Crystal record: Al4NPAs2 (I-42m)

Al4NPAs2 was built from Ga4NPAs2 (I-42m; itself made from GaP by substitution) by replacing Ga by Al.

The geometry is from r2SCAN (VASP, 520 eV cutoff) under symmetry constraints. Values from the hybrid HSE06 (VASP) and PBEsol (VASP) follow a separate relaxation.

Computing times, on virtual CPUs of a shared Intel Xeon server
Method | k-points | One run
r2SCAN (VASP) | 7×7×7 | 3.6 min on 1 CPU
PBEsol (VASP) | 7×7×7 | 68 s on 1 CPU
rSCAN (VASP) | 7×7×7 | 3.4 min on 1 CPU
mBEEF (VASP) | 7×7×7 | 3.1 min on 1 CPU
r2SCAN0 (VASP) | 3×3×3 | 1.7 min on 6 CPUs
HSE06 (VASP) | 3×3×3 | 70 s on 6 CPUs
One run is the wall time to compute the 8-atom cell from scratch, at fixed geometry with those k-points, plus any analysis of its bands, orbitals and charges, which differs between methods. Semilocal runs correct the energies, forces and stresses of r2SCAN0 (VASP) and HSE06 (VASP) for a coarse k-mesh, and a single run's time leaves them out.

The formation energy's elemental references include orthorhombic P. The HSE06 k-mesh is coarse, which can put its gap about 0.05 eV off.

data_Al4NPAs2
_symmetry_space_group_name_H-M 'I-42m'
_symmetry_Int_Tables_number 121
_cell_length_a 5.297
_cell_length_b 5.297
_cell_length_c 10.462
_cell_angle_alpha 90
_cell_angle_beta 90
_cell_angle_gamma 90
loop_
_atom_site_label
_atom_site_fract_x
_atom_site_fract_y
_atom_site_fract_z
N1 0 0 0.5
P1 0 0 0
Al1 0.2862 0.2862 0.1078
As1 0 0.5 0.25

Property | r2SCAN | HSE06 | PBEsol
Band gap (eV) | 0.98 | 1.29 | 0.47
Formation energy (eV/atom) | −0.750 | −0.718 | −0.590
Volume per atom (Å³) | 18.35 | 18.31 | 18.37
Bulk modulus (GPa) | 102 | 103 | 97

In r2SCAN the gap is indirect; the valence edge is mainly As p; the conduction edge is mainly P s, Al s and Al p. r2SCAN0 typically makes a semiconductor's gap 0.7 eV too wide. The hybrid r2SCAN0 in the program VASP disagrees on the band gap, giving 2.20 eV.

At 0 K, PBEsol finds no imaginary vibration at the zone centre.